Computed properties of Mg5STe4 (I-4m2)

The starting structure is a calculated one, made by putting other elements into a structure from the Materials Project or the Crystallography Open Database and relaxing it with the learned potential PET-OMat.

How was it computed?
The geometry is from r2SCAN (our DFT code, 500 eV cutoff) under symmetry constraints. Values from PBEsol (our DFT code) and the machine-learned potential PET-MAD-S 1.6+D3(BJ) follow a separate relaxation.

Computing times, on virtual CPUs of a shared AMD EPYC server
Method | k-points | One run
r2SCAN (our DFT code) | 5×5×5 | 88 s on 1 CPU
r2SCAN (VASP) | 5×5×5 | not given
PBEsol (our DFT code) | 5×5×5 | 50 s on 1 CPU
SCAN (VASP) | 5×5×5 | not given
mBEEF (VASP) | 5×5×5 | not given
HSE06 (our DFT code) | 5×5×5 | 77 s on 6 CPUs
HSEsol (VASP) | 3×3×3 | not given
PET-MAD-S 1.6+D3(BJ) | n/a | under 1 s on 1 CPU
One run is the wall time to compute the 10-atom cell from scratch, at fixed geometry with those k-points, plus any analysis of its bands, orbitals and charges, which differs between methods.

Spin-orbit coupling is left out of the properties listed below, though the crystal holds Te. The formation energy's elemental references include the S8 molecule.

Where are the atoms?
data_Mg5STe4
_symmetry_space_group_name_H-M 'I-4m2'
_symmetry_Int_Tables_number 119
_cell_length_a 4.483
_cell_length_b 4.483
_cell_length_c 31.045
_cell_angle_alpha 90
_cell_angle_beta 90
_cell_angle_gamma 90
loop_
_atom_site_label
_atom_site_fract_x
_atom_site_fract_y
_atom_site_fract_z
Mg1 0 0 0
Mg2 0 0 0.2125
Mg3 0 0 0.3933
S1 0 0.5 0.25
Te1 0 0.5 0.0533
Te2 0.5 0 0.1598

What does the calculation predict?
Band gap (eV): r2SCAN gives 2.81, PBEsol gives 2.14
Formation energy (eV/atom): r2SCAN gives −1.153, PBEsol gives −0.920, PET-MAD-S 1.6+D3(BJ) gives −1.168
Volume per atom (Å³): r2SCAN gives 31.20, PBEsol gives 30.82, PET-MAD-S 1.6+D3(BJ) gives 30.61
Bulk modulus (GPa): PBEsol gives 39, PET-MAD-S 1.6+D3(BJ) gives 40

In r2SCAN the gap is direct; the valence edge is mainly Te p.

What is known of its stability?
At 0 K, PBEsol finds no imaginary vibration at the zone centre.